Relaxed structures: Ba2Pd7Hg3O14

In Ba2Pd7Hg3O14, one Pd atom in 7 (site 4 of 4) was replaced by Sn or Pt. All runs used one cell of 26 atoms, in which the atoms and the lattice relaxed.

Ba2Pd7Hg3O14 (C2/m), relaxed in PBE:
{"group": "C2/m", "cell": {"a": 10.77, "b": 6.438, "c": 10.975, "beta": 90.65}, "sites": [["Ba", "4i", 0.0127, 0.5, 0.2955], ["Hg", "2c", 0, 0, 0.5], ["Hg", "4i", 0.1794, 0, 0.1982], ["O", "4i", 0.01, 0, 0.6855], ["O", "4i", 0.1412, 0.5, 0.5164], ["O", "4i", 0.1876, 0.5, 0.0959], ["O", "8j", 0.0932, 0.211, 0.8963], ["O", "8j", 0.2383, 0.2804, 0.316], ["Pd", "2a", 0, 0, 0], ["Pd", "4e", 0.25, 0.25, 0], ["Pd", "4f", 0.25, 0.25, 0.5], ["Pd", "4i", 0.1707, 0, 0.7786]]}

Sn substituting for Pd (site 4 of 4) in Ba2Pd7Hg3O14 (C2/m), 1 in 7, relaxed in PBE:
26
Lattice="5.6292 -3.1474 0.0263 5.6136 3.1181 -0.0052 -0.0594 -0.0555 11.0729" pbc="T T T"
Pd 2.815 -1.574 0.013
Pd 0 0 0
Pd 2.807 1.559 -0.003
O 4.541 -1.768 1.079
O 4.531 1.771 1.073
O 7.788 -0.022 1.166
Hg 1.884 -0.042 2.162
Pd 9.422 0.003 2.449
Ba 5.469 -0.04 3.123
O 5.573 -3.052 3.472
O 3.085 -1.573 3.539
O 3.151 1.564 3.505
O 7.076 -0.065 5.401
Pd 2.785 -1.601 5.55
Hg -0.03 -0.028 5.536
Sn 2.777 1.531 5.534
O 4.107 -0.02 5.693
O 8.032 -1.649 7.589
O 8.098 1.489 7.555
O 5.61 2.967 7.622
Ba 5.714 -0.044 7.971
Pd 1.761 -0.087 8.645
Hg 9.299 -0.043 8.932
O 3.395 -0.063 9.928
O 6.652 -1.855 10.021
O 6.642 1.683 10.015

Pt substituting for Pd (site 4 of 4) in Ba2Pd7Hg3O14 (C2/m), 1 in 7, relaxed in PBE:
26
Lattice="5.4297 -3.3056 -0.0081 5.3595 3.1872 -0.0034 -0.0882 0.0092 10.9391" pbc="T T T"
Pd 2.715 -1.653 -0.004
Pd 0 0 0
Pd 2.68 1.594 -0.002
O 7.413 -0.104 1.033
O 4.406 -1.915 1.092
O 4.348 1.854 1.165
Hg 1.898 -0.04 2.162
Pd 8.923 -0.06 2.417
Ba 5.505 -0.147 3.179
O 5.28 -3.053 3.438
O 7.885 1.343 3.443
O 7.942 -1.478 3.481
O 3.799 0 5.251
Pd 2.671 -1.648 5.466
Hg -0.044 0.005 5.47
Pt 2.636 1.598 5.468
O 6.902 -0.109 5.677
O 2.759 1.369 7.447
O 2.815 -1.452 7.485
O 5.421 2.944 7.49
Ba 5.196 0.038 7.749
Pd 1.778 -0.05 8.511
Hg 8.803 -0.069 8.765
O 6.353 -1.963 9.763
O 6.295 1.806 9.836
O 3.288 -0.005 9.894
